Relaxed structures: Ta2Nb2MoSe10

In Ta2Nb2MoSe10, one Se atom in 30 (site 8 of 10) was replaced by Sb or Bi. All runs used one cell of 45 atoms, in which the atoms and the lattice relaxed.

Ta2Nb2MoSe10 (Cm), relaxed in r2SCAN+D3(BJ):
{"group": "Cm", "cell": {"a": 5.933, "b": 3.425, "c": 32.099, "beta": 93.55}, "sites": [["Mo", "2a", 0.4999, 0.5, 0.9996], ["Nb", "2a", 0.1005, 0.5, 0.8009], ["Nb", "2a", 0.2001, 0, 0.6006], ["Se", "2a", 0.0487, 0, 0.1465], ["Se", "2a", 0.0835, 0, 0.2505], ["Se", "2a", 0.1497, 0.5, 0.9492], ["Se", "2a", 0.1835, 0.5, 0.05], ["Se", "2a", 0.2497, 0, 0.7488], ["Se", "2a", 0.2846, 0, 0.8532], ["Se", "2a", 0.3493, 0.5, 0.5484], ["Se", "2a", 0.3843, 0.5, 0.6528], ["Se", "2a", 0.4491, 0, 0.3477], ["Se", "2a", 0.484, 0, 0.4518], ["Ta", "2a", 0.2999, 0.5, 0.3997], ["Ta", "2a", 0.3994, 0, 0.1984]]}

Ta2Nb2MoSe10 (Cm), relaxed in rVV10:
{"group": "Cm", "cell": {"a": 6.02, "b": 3.475, "c": 32.322, "beta": 93.6}, "sites": [["Mo", "2a", 0.4998, 0.5, 0.9994], ["Nb", "2a", 0.1003, 0.5, 0.801], ["Nb", "2a", 0.2002, 0, 0.6007], ["Se", "2a", 0.0484, 0, 0.1457], ["Se", "2a", 0.0838, 0, 0.251], ["Se", "2a", 0.1493, 0.5, 0.9485], ["Se", "2a", 0.1837, 0.5, 0.0505], ["Se", "2a", 0.2492, 0, 0.7483], ["Se", "2a", 0.2848, 0, 0.854], ["Se", "2a", 0.3492, 0.5, 0.5479], ["Se", "2a", 0.3847, 0.5, 0.6536], ["Se", "2a", 0.4489, 0, 0.3471], ["Se", "2a", 0.4843, 0, 0.4524], ["Ta", "2a", 0.2999, 0.5, 0.3997], ["Ta", "2a", 0.3994, 0, 0.1983]]}

Sb substituting for Se (site 8 of 10) in Ta2Nb2MoSe10 (Cm), 1 in 30, relaxed in r2SCAN+D3(BJ):
45
Lattice="5.1238 2.9582 0.0009 5.1246 -2.9596 0.0005 -1.712 -0.9884 -32.2805" pbc="T T T"
Se -0.005 -0.003 -30.671
Se 3.412 -0.003 -30.67
Se 6.828 -0.004 -30.67
Se 1.703 -0.988 -27.579
Se 5.121 -0.991 -27.579
Se 3.414 1.971 -27.579
Ta 3.409 -1.973 -25.913
Ta 1.708 0.986 -25.913
Ta 5.12 0.979 -25.912
Se 1.703 -0.988 -24.242
Se 5.12 -0.991 -24.241
Se 3.413 1.971 -24.241
Se 3.413 -1.974 -21.12
Se 1.706 0.985 -21.12
Se 5.122 0.984 -21.119
Ta -0.003 -0.002 -19.455
Ta 3.414 -0.002 -19.447
Ta 6.83 -0.002 -19.447
Se 3.416 -1.976 -17.781
Se 1.703 0.983 -17.782
Se 5.121 0.987 -17.781
Sb -0.001 -0.001 -14.909
Se 3.409 -0.002 -14.491
Se 6.828 -0.006 -14.49
Nb 1.715 -1.006 -12.774
Nb 5.11 -0.971 -12.774
Nb 3.423 1.976 -12.783
Se 0.004 0.002 -11.159
Se 3.412 0.006 -11.097
Se 6.836 -0.007 -11.097
Se 1.706 -0.986 -8.045
Se 5.124 -0.99 -8.045
Se 3.418 1.973 -8.045
Nb 3.412 -1.971 -6.37
Nb 1.711 0.988 -6.37
Nb 5.123 0.981 -6.369
Se 1.706 -0.986 -4.696
Se 5.124 -0.989 -4.696
Se 3.416 1.972 -4.696
Se 3.417 -1.973 -1.622
Se 1.708 0.986 -1.622
Se 5.124 0.986 -1.622
Mo 0 0 -0.008
Mo 3.416 -0.001 -0.008
Mo 6.832 -0.001 -0.007

Sb substituting for Se (site 8 of 10) in Ta2Nb2MoSe10 (Cm), 1 in 30, relaxed in rVV10:
45
Lattice="5.1977 3.0009 0.0013 5.1979 -3.0013 0.0007 -1.7384 -1.0037 -32.5689" pbc="T T T"
Se -0.007 -0.004 -30.926
Se 3.459 -0.004 -30.926
Se 6.924 -0.004 -30.925
Se 1.727 -1.003 -27.85
Se 5.193 -1.004 -27.849
Se 3.461 1.998 -27.849
Ta 3.459 -2.003 -26.15
Ta 1.729 0.998 -26.15
Ta 5.192 0.996 -26.149
Se 1.727 -1.003 -24.445
Se 5.192 -1.004 -24.445
Se 3.46 1.998 -24.445
Se 3.462 -2.003 -21.342
Se 1.73 0.999 -21.342
Se 5.194 0.998 -21.341
Ta -0.003 -0.002 -19.643
Ta 3.462 -0.002 -19.636
Ta 6.927 -0.002 -19.635
Se 3.462 -2.003 -17.935
Se 1.729 0.998 -17.936
Se 5.194 0.998 -17.935
Sb -0.002 -0.001 -15.076
Se 3.462 -0.002 -14.631
Se 6.927 -0.002 -14.63
Nb 1.74 -1.012 -12.877
Nb 5.192 -0.988 -12.877
Nb 3.46 1.997 -12.88
Se 0 0 -11.228
Se 3.463 0.001 -11.167
Se 6.93 -0.003 -11.166
Se 1.73 -1 -8.122
Se 5.197 -1.003 -8.122
Se 3.466 2.001 -8.122
Nb 3.462 -2 -6.414
Nb 1.733 1.001 -6.414
Nb 5.197 0.997 -6.414
Se 1.731 -1.001 -4.708
Se 5.196 -1.002 -4.708
Se 3.464 2 -4.708
Se 3.465 -2.001 -1.654
Se 1.733 1 -1.654
Se 5.198 1 -1.653
Mo 0 0 -0.009
Mo 3.465 0 -0.008
Mo 6.93 0 -0.007

Sb substituting for Se (site 8 of 10) in Ta2Nb2MoSe10 (Cm), 1 in 30, relaxed in HSE06+D3(BJ) (doubtful: the cells may differ in a second way, such as a distortion that only some of them made, so their differences needn't come from the stated change):
45
Lattice="5.0118 2.8936 0.0039 5.0149 -2.8989 0.0019 -1.6888 -0.975 -31.0467" pbc="T T T"
Se -0.013 -0.007 -29.446
Se 3.33 -0.009 -29.44
Se 6.672 -0.011 -29.438
Se 1.632 -0.962 -26.617
Se 4.998 -1.004 -26.615
Se 3.348 1.933 -26.615
Ta 3.254 -1.902 -24.935
Ta 4.995 0.87 -24.933
Ta 1.725 0.996 -24.934
Se 1.631 -0.964 -23.249
Se 4.995 -1.004 -23.247
Se 3.345 1.931 -23.242
Se 3.321 -1.919 -20.399
Se 1.627 0.939 -20.401
Se 5.014 0.937 -20.397
Ta -0.09 -0.052 -18.725
Ta 6.731 -0.059 -18.713
Ta 3.318 0.066 -18.715
Se 3.32 -1.925 -17.031
Se 1.625 0.938 -17.036
Se 5.008 0.939 -17.029
Sb -0.102 -0.059 -14.447
Se 3.301 -0.047 -13.995
Se 6.625 -0.017 -13.993
Nb 3.428 1.979 -12.322
Nb 1.682 -1.066 -12.241
Nb 4.932 -0.909 -12.239
Se 0.021 0.012 -10.624
Se 3.349 0.036 -10.578
Se 6.721 -0.016 -10.576
Se 1.668 -0.951 -7.79
Se 5.026 -0.979 -7.788
Se 3.369 1.945 -7.787
Nb 3.305 -1.899 -6.111
Nb 5.023 0.913 -6.109
Nb 1.73 0.999 -6.112
Se 1.669 -0.953 -4.429
Se 5.024 -0.977 -4.427
Se 3.365 1.943 -4.426
Se 3.351 -1.928 -1.622
Se 1.679 0.969 -1.623
Se 5.021 0.967 -1.621
Mo 0.006 0.003 -0.014
Mo 3.349 0.002 -0.011
Mo 6.691 0.001 -0.009

Bi substituting for Se (site 8 of 10) in Ta2Nb2MoSe10 (Cm), 1 in 30, relaxed in r2SCAN+D3(BJ):
45
Lattice="5.1158 2.9536 0.0008 5.1159 -2.9538 0.0004 -1.7088 -0.9866 -32.3291" pbc="T T T"
Se -0.003 -0.002 -30.722
Se 3.407 -0.002 -30.722
Se 6.818 -0.002 -30.721
Se 1.701 -0.986 -27.631
Se 5.113 -0.987 -27.631
Se 3.408 1.968 -27.631
Ta 3.406 -1.97 -25.963
Ta 1.703 0.983 -25.963
Ta 5.112 0.981 -25.963
Se 1.701 -0.986 -24.291
Se 5.112 -0.987 -24.29
Se 3.407 1.967 -24.29
Se 3.408 -1.971 -21.17
Se 1.703 0.983 -21.17
Se 5.113 0.982 -21.169
Ta -0.002 -0.001 -19.506
Ta 3.408 -0.002 -19.499
Ta 6.818 -0.002 -19.498
Se 3.406 -1.97 -17.83
Se 1.704 0.984 -17.83
Se 5.113 0.981 -17.83
Bi -0.007 -0.004 -15.127
Se 3.407 -0.003 -14.476
Se 6.817 -0.002 -14.476
Nb 1.713 -0.994 -12.743
Nb 5.111 -0.973 -12.742
Nb 3.405 1.966 -12.746
Se 0 0 -11.136
Se 3.409 0.001 -11.071
Se 6.822 -0.002 -11.07
Se 1.703 -0.983 -8.037
Se 5.117 -0.987 -8.037
Se 3.414 1.971 -8.037
Nb 3.407 -1.966 -6.359
Nb 1.71 0.988 -6.36
Nb 5.116 0.98 -6.359
Se 1.704 -0.984 -4.685
Se 5.116 -0.986 -4.685
Se 3.412 1.97 -4.685
Se 3.411 -1.969 -1.628
Se 1.706 0.985 -1.628
Se 5.117 0.985 -1.628
Mo 0.001 0 -0.014
Mo 3.411 0 -0.013
Mo 6.822 0 -0.013

Bi substituting for Se (site 8 of 10) in Ta2Nb2MoSe10 (Cm), 1 in 30, relaxed in rVV10:
45
Lattice="5.1915 2.9973 0.0004 5.1914 -2.9973 0.0002 -1.7323 -1.0002 -32.6596" pbc="T T T"
Se -0.003 -0.002 -31.015
Se 3.458 -0.001 -31.015
Se 6.919 -0.001 -31.015
Se 1.728 -1 -27.94
Se 5.189 -1 -27.939
Se 3.459 1.997 -27.939
Ta 3.459 -1.999 -26.238
Ta 1.729 0.998 -26.238
Ta 5.189 0.998 -26.238
Se 1.728 -1 -24.532
Se 5.189 -1 -24.532
Se 3.459 1.997 -24.532
Se 3.46 -1.998 -21.43
Se 1.73 0.999 -21.43
Se 5.191 0.998 -21.43
Ta -0.001 0 -19.732
Ta 3.46 -0.001 -19.726
Ta 6.921 0 -19.726
Se 3.455 -1.996 -18.023
Se 1.734 1.001 -18.023
Se 5.191 0.993 -18.022
Bi 0 0 -15.276
Se 3.461 0 -14.63
Se 6.922 0 -14.63
Nb 1.742 -1.006 -12.861
Nb 5.191 -0.986 -12.861
Nb 3.452 1.993 -12.862
Se 0.001 0.001 -11.221
Se 3.461 0.001 -11.156
Se 6.923 0 -11.156
Se 1.728 -0.998 -8.117
Se 5.191 -1.002 -8.117
Se 3.463 1.999 -8.117
Nb 3.458 -1.997 -6.408
Nb 1.732 1 -6.408
Nb 5.191 0.996 -6.407
Se 1.729 -0.999 -4.701
Se 5.191 -1 -4.701
Se 3.461 1.998 -4.701
Se 3.461 -1.998 -1.654
Se 1.73 0.999 -1.654
Se 5.191 0.999 -1.654
Mo 0 0 -0.008
Mo 3.46 0 -0.008
Mo 6.921 0 -0.008

Bi substituting for Se (site 8 of 10) in Ta2Nb2MoSe10 (Cm), 1 in 30, relaxed in HSE06+D3(BJ) (doubtful: the cells may differ in a second way, such as a distortion that only some of them made, so their differences needn't come from the stated change):
45
Lattice="5.0098 2.8924 0.0012 5.0097 -2.8922 0.0006 -1.6754 -0.9673 -31.1194" pbc="T T T"
Se -0.005 -0.003 -29.514
Se 3.335 -0.002 -29.51
Se 6.675 -0.003 -29.509
Se 1.646 -0.957 -26.687
Se 5.004 -0.988 -26.686
Se 3.353 1.936 -26.686
Ta 3.268 -1.893 -25.002
Ta 5.004 0.885 -25.001
Ta 1.73 0.999 -25.002
Se 1.646 -0.957 -23.311
Se 5.004 -0.988 -23.311
Se 3.352 1.935 -23.311
Se 3.335 -1.934 -20.47
Se 1.663 0.96 -20.47
Se 5.003 0.963 -20.469
Ta -0.004 -0.002 -18.797
Ta 3.333 -0.007 -18.791
Ta 6.67 -0.002 -18.79
Se 3.326 -1.929 -17.111
Se 1.671 0.965 -17.11
Se 5.002 0.953 -17.111
Bi -0.013 -0.008 -14.633
Se 3.338 -0.003 -13.986
Se 6.676 0 -13.985
Nb 1.676 -0.969 -12.244
Nb 5.008 -0.956 -12.244
Nb 3.339 1.928 -12.248
Se 0.001 0 -10.623
Se 3.341 0.002 -10.575
Se 6.682 0 -10.575
Se 1.654 -0.953 -7.796
Se 5.012 -0.984 -7.796
Se 3.36 1.94 -7.796
Nb 3.28 -1.892 -6.113
Nb 5.011 0.894 -6.112
Nb 1.733 1.001 -6.113
Se 1.654 -0.953 -4.427
Se 5.011 -0.983 -4.427
Se 3.358 1.939 -4.427
Se 3.34 -1.927 -1.621
Se 1.672 0.966 -1.621
Se 5.011 0.964 -1.621
Mo 0.001 0 -0.011
Mo 3.341 0 -0.009
Mo 6.681 0.001 -0.008
